Computed properties of V3Rh2Pt3 (Pm)

This crystal was modelled from V3Rh5 (Amm2) by replacing 60% of the Rh by Pt in an ordered pattern.

The geometry is from r2SCAN (VASP, 500 eV cutoff) under symmetry constraints. Single-point runs followed with BEEF-vdW (VASP). Values from the machine-learned potential MACE-MPA-0 follow a separate relaxation.

Computing times, on virtual CPUs of a shared Intel Xeon server
Method | k-points | One run
r2SCAN (VASP) | 9×9×9 | not given
r2SCAN (GPAW) | 9×9×9 | 16 min on 8 CPUs
BEEF-vdW (VASP) | 9×9×9 | not given
MACE-MPA-0 | n/a | under 1 s on 1 CPU
One run is the wall time to compute the 8-atom cell from scratch, at fixed geometry with those k-points, plus any analysis of its bands, orbitals and charges, which differs between methods.

BEEF-vdW is a GGA with nonlocal correlation for dispersion forces, fitted with surface chemistry in mind. The density of states is a broadened average over interpolated bands, and can be 20% or more from the value at the Fermi level itself.

The crystal is monoclinic (Pm). Its primitive cell in fractional coordinates:
a, b, c = 4.359, 5.459, 5.458 Å; α, β, γ = 59.34°, 90°, 90°
V 0 0.9926 0.9975
V 0 0.5009 0.4994
V 0.5 0.3369 0.3236
Rh 0.5 0.8322 0.8392
Rh 0 0.5062 0.0091
Pt 0 0.0079 0.5031
Pt 0.5 0.828 0.3329
Pt 0.5 0.3318 0.8317

At 0 K, MACE-MPA-0 finds no imaginary vibration in a supercell of 64 atoms.

Method | Formation energy (eV/atom) | Volume per atom (Å³) | Bulk modulus (GPa) | Density of states within 0.4 eV of E_F (states/eV per atom)
r2SCAN | −0.513 | 13.97 | n/a | 0.95
MACE-MPA-0 | −0.469 | 14.28 | 222 | n/a
BEEF-vdW | n/a | n/a | n/a | 1.04

It has no band gap in r2SCAN, and the states at the Fermi level are mainly V d and Rh d.